Relaxed structures: Li5AlS4

In Li5AlS4, one Al atom in 4 was replaced by Mg or Ge. All runs used one cell of 40 atoms, in which the atoms and the lattice relaxed.

Li5AlS4 (P21/m), relaxed in r2SCAN+D3(BJ)-ATM:
{"group": "P2_1/m", "cell": {"a": 6.164, "b": 7.744, "c": 6.803, "beta": 90.55}, "sites": [["Al", "2e", 0.3668, 0.25, 0.8269], ["Li", "2a", 0, 0, 0], ["Li", "2e", 0.0155, 0.75, 0.4719], ["Li", "2e", 0.3452, 0.75, 0.8341], ["Li", "4f", 0.3541, 0.0146, 0.3346], ["S", "2e", 0.2455, 0.25, 0.1358], ["S", "2e", 0.267, 0.75, 0.1752], ["S", "4f", 0.2414, 0.0139, 0.67]]}

Mg substituting for Al in Li5AlS4 (P21/m), 1 in 4, relaxed in r2SCAN:
40
Lattice="-6.1291 0 -6.8913 6.1972 0 -6.8473 6.1632 -7.8891 0.022" pbc="T T T"
Li 4.127 -5.904 -12.572
S 1.664 -1.972 -12.537
Li 2.176 -4.05 -11.452
S 4.687 -3.809 -11.516
S 4.798 -7.877 -11.387
Li 0.09 -1.972 -10.44
Li 6.088 -6.05 -10.099
Li 4.068 -3.836 -9.199
Li 4.068 -0.109 -9.199
S 7.727 -7.808 -9.08
S 1.563 -4.026 -9.102
Li -2.118 -0.072 -9.147
Al 8.457 -5.956 -8.018
Al 2.294 -5.878 -8.04
S 4.559 -5.884 -8.048
Li 2.235 -1.972 -7.974
S 4.801 -1.972 -7.968
S -1.522 -1.972 -7.841
Li 6.143 -4.002 -6.89
Li 0.113 -3.82 -6.778
Li 0.113 -0.125 -6.778
S 1.554 -5.888 -5.923
S 7.717 -5.946 -5.901
Li 4.093 -5.93 -5.703
Al -2.268 -1.972 -5.727
Mg 4.05 -1.972 -5.685
S 1.6 -1.972 -5.642
S -1.51 -0.135 -4.668
Li 2.142 -7.784 -4.583
Li 2.216 -4.029 -4.557
Li 8.379 -7.804 -4.535
S 4.764 -3.957 -4.518
Li -0.037 -1.972 -3.602
Li 6.054 -5.784 -3.23
S 1.511 -4.125 -2.251
Li 4.011 -3.873 -2.255
S 7.674 -7.709 -2.229
S 4.525 -5.95 -1.178
Li 2.034 -1.972 -1.164
Li 6.109 -7.832 -0.021

Mg substituting for Al in Li5AlS4 (P21/m), 1 in 4, relaxed in PBEsol:
40
Lattice="-6.0231 0 -6.8537 6.0861 0 -6.8063 6.0546 -7.8535 0.0237" pbc="T T T"
Li 4.054 -5.878 -12.498
S 1.596 -1.963 -12.467
Li 2.117 -4.025 -11.382
S 4.619 -3.804 -11.442
S 4.73 -7.833 -11.32
Li 0.077 -1.963 -10.331
Li 5.989 -5.984 -10.079
Li 4.003 -3.826 -9.14
Li -2.074 -0.064 -9.098
Li 4.003 -0.101 -9.14
S 7.567 -7.783 -9.026
S 1.513 -3.997 -9.05
Al 2.242 -5.852 -7.99
S 4.51 -5.862 -7.995
Al 8.297 -5.928 -7.966
Li 2.192 -1.963 -7.924
S 4.744 -1.963 -7.938
S -1.48 -1.963 -7.815
Li 6.042 -3.979 -6.836
Li 0.095 -3.819 -6.76
Li 0.095 -0.108 -6.76
S 1.499 -5.862 -5.871
S 7.554 -5.918 -5.847
Li 4.023 -5.902 -5.668
Al -2.221 -1.963 -5.695
Mg 3.996 -1.963 -5.655
S 1.548 -1.963 -5.613
Li 2.086 -7.756 -4.552
S -1.467 -0.122 -4.636
Li 8.226 -7.777 -4.512
Li 2.172 -4.004 -4.536
S 4.699 -3.947 -4.49
Li -0.031 -1.963 -3.553
Li 5.958 -5.796 -3.249
S 7.518 -7.683 -2.221
S 1.463 -4.097 -2.245
Li 3.949 -3.862 -2.244
S 4.479 -5.918 -1.165
Li 1.979 -1.963 -1.16
Li 6.011 -7.801 -0.006

Mg substituting for Al in Li5AlS4 (P21/m), 1 in 4, relaxed in r2SCAN+D3(BJ)-ATM:
40
Lattice="-6.0665 0 -6.8418 6.1295 0 -6.7942 6.098 -7.8372 0.0238" pbc="T T T"
Li 4.075 -5.865 -12.475
S 1.633 -1.959 -12.443
Li 2.146 -4.02 -11.361
S 4.643 -3.795 -11.422
S 4.749 -7.819 -11.304
Li 0.086 -1.959 -10.329
Li 6.022 -5.977 -10.058
Li 4.021 -3.815 -9.125
Li -2.093 -0.069 -9.084
Li 4.021 -0.104 -9.125
S 7.632 -7.76 -9.011
S 1.534 -3.996 -9.035
Al 8.361 -5.912 -7.954
Al 2.263 -5.844 -7.978
S 4.523 -5.849 -7.983
Li 2.207 -1.959 -7.915
S 4.758 -1.959 -7.918
S -1.495 -1.959 -7.794
Li 6.078 -3.972 -6.826
Li 0.101 -3.81 -6.742
Li 0.101 -0.109 -6.742
S 1.523 -5.852 -5.866
S 7.621 -5.903 -5.842
Li 4.043 -5.891 -5.657
Al -2.236 -1.959 -5.683
S 1.572 -1.959 -5.602
Mg 4.012 -1.959 -5.644
S -1.486 -0.124 -4.627
Li 8.287 -7.757 -4.502
Li 2.115 -7.736 -4.543
Li 2.189 -3.999 -4.526
S 4.718 -3.936 -4.486
Li -0.027 -1.959 -3.536
Li 5.991 -5.779 -3.24
S 7.586 -7.671 -2.214
S 1.488 -4.085 -2.238
Li 3.974 -3.85 -2.242
S 4.491 -5.907 -1.165
Li 2.014 -1.959 -1.156
Li 6.047 -7.784 -0.008

Ge substituting for Al in Li5AlS4 (P21/m), 1 in 4, spin-polarized, relaxed in r2SCAN:
40
Lattice="-6.179 0 -6.8778 6.3072 0 -6.8871 6.2431 -7.8324 -0.0047" pbc="T T T"
Li 4.205 -5.858 -12.62
S 1.777 -1.958 -12.568
Li 2.296 -4.034 -11.477
S 4.813 -3.792 -11.52
S -1.361 -0.027 -11.438
Li 0.205 -1.958 -10.544
Li 6.25 -5.884 -10.06
S 7.859 -7.724 -9.151
Li 4.109 -3.816 -9.221
Li -2.125 -0.098 -9.154
Li 4.109 -0.101 -9.221
S 1.616 -4.025 -9.146
Al 2.383 -5.855 -8.072
S 4.648 -5.856 -8.077
Al 8.626 -5.894 -8.077
Li 2.237 -1.958 -8.027
S 4.845 -1.958 -7.935
S -1.497 -1.958 -7.809
Li 0.086 -7.782 -6.926
Li 6.329 -3.967 -6.93
Li 0.056 -3.907 -6.863
Li 0.056 -0.01 -6.863
S 1.612 -5.859 -5.968
S 7.855 -5.889 -5.973
Li 4.141 -5.891 -5.738
Al -2.263 -1.958 -5.699
S 1.634 -1.958 -5.68
Ge 4.031 -1.958 -5.709
Li 2.231 -7.714 -4.594
Li 8.497 -7.719 -4.58
Li 2.254 -4.03 -4.575
S 4.818 -3.889 -4.56
S -1.495 -0.124 -4.633
Li 0.03 -1.958 -3.645
Li 6.186 -5.864 -3.178
S 7.795 -7.688 -2.269
S 1.552 -4.061 -2.264
Li 4.054 -3.818 -2.277
S 4.584 -5.893 -1.194
Li 2.141 -1.958 -1.153

Ge substituting for Al in Li5AlS4 (P21/m), 1 in 4, spin-polarized, relaxed in PBEsol:
40
Lattice="-6.0876 0 -6.8388 6.1976 0 -6.8335 6.1426 -7.7961 0.0027" pbc="T T T"
Li 4.125 -5.831 -12.531
S 1.71 -1.949 -12.481
Li 2.238 -4.009 -11.394
S 4.745 -3.787 -11.433
S -1.334 -0.02 -11.367
Li 0.181 -1.949 -10.424
Li 6.143 -5.835 -10.035
Li 4.036 -3.803 -9.153
Li 4.036 -0.095 -9.153
S 7.697 -7.695 -9.082
S 1.555 -3.999 -9.084
Li -2.091 -0.09 -9.1
Al 8.468 -5.863 -8.008
Al 2.326 -5.831 -8.011
S 4.591 -5.829 -8.017
Li 2.185 -1.949 -7.971
S 4.777 -1.949 -7.891
S -1.452 -1.949 -7.779
Li 0.073 -7.755 -6.867
Li 6.215 -3.939 -6.864
Li 0.043 -3.899 -6.829
Li 0.043 0.001 -6.829
S 7.695 -5.86 -5.902
S 1.552 -5.834 -5.905
Li 4.07 -5.863 -5.695
Al -2.218 -1.949 -5.665
Ge 3.966 -1.949 -5.669
S 1.579 -1.949 -5.641
Li 2.183 -7.685 -4.558
S -1.453 -0.111 -4.6
Li 8.35 -7.689 -4.54
Li 2.208 -4.005 -4.542
S 4.753 -3.878 -4.528
Li 0.032 -1.949 -3.573
Li 6.088 -5.859 -3.199
Li 3.996 -3.808 -2.261
S 7.649 -7.668 -2.246
S 1.507 -4.026 -2.249
S 4.536 -5.866 -1.18
Li 2.105 -1.949 -1.141

Ge substituting for Al in Li5AlS4 (P21/m), 1 in 4, spin-polarized, relaxed in r2SCAN+D3(BJ)-ATM:
40
Lattice="-6.1211 0 -6.8265 6.2308 0 -6.8203 6.1759 -7.7874 0.0031" pbc="T T T"
Li 4.14 -5.823 -12.504
S 1.731 -1.947 -12.457
Li 2.254 -4.006 -11.372
S 4.757 -3.778 -11.415
S -1.352 -0.017 -11.344
Li 0.187 -1.947 -10.402
Li 6.171 -5.833 -10.014
S 7.752 -7.685 -9.062
S 1.576 -3.996 -9.065
Li 4.053 -3.799 -9.138
Li -2.11 -0.091 -9.082
Li 4.053 -0.095 -9.138
Al 8.516 -5.858 -7.993
Al 2.34 -5.823 -7.996
S 4.599 -5.822 -8.002
Li 2.208 -1.947 -7.958
S 4.792 -1.947 -7.879
S -1.474 -1.947 -7.763
Li 0.071 -7.742 -6.855
Li 6.247 -3.939 -6.852
Li 0.045 -3.891 -6.813
Li 0.045 -0.002 -6.813
S 7.749 -5.854 -5.893
S 1.573 -5.827 -5.896
Li 4.085 -5.859 -5.681
Al -2.237 -1.947 -5.656
Ge 3.988 -1.947 -5.657
S 1.603 -1.947 -5.629
S -1.473 -0.115 -4.594
Li 2.199 -7.675 -4.548
Li 8.402 -7.679 -4.53
Li 2.226 -4.002 -4.533
S 4.769 -3.877 -4.518
Li 0.034 -1.947 -3.569
Li 6.117 -5.848 -3.191
Li 4.011 -3.802 -2.256
S 7.701 -7.654 -2.241
S 1.525 -4.027 -2.244
S 4.544 -5.859 -1.178
Li 2.12 -1.947 -1.144
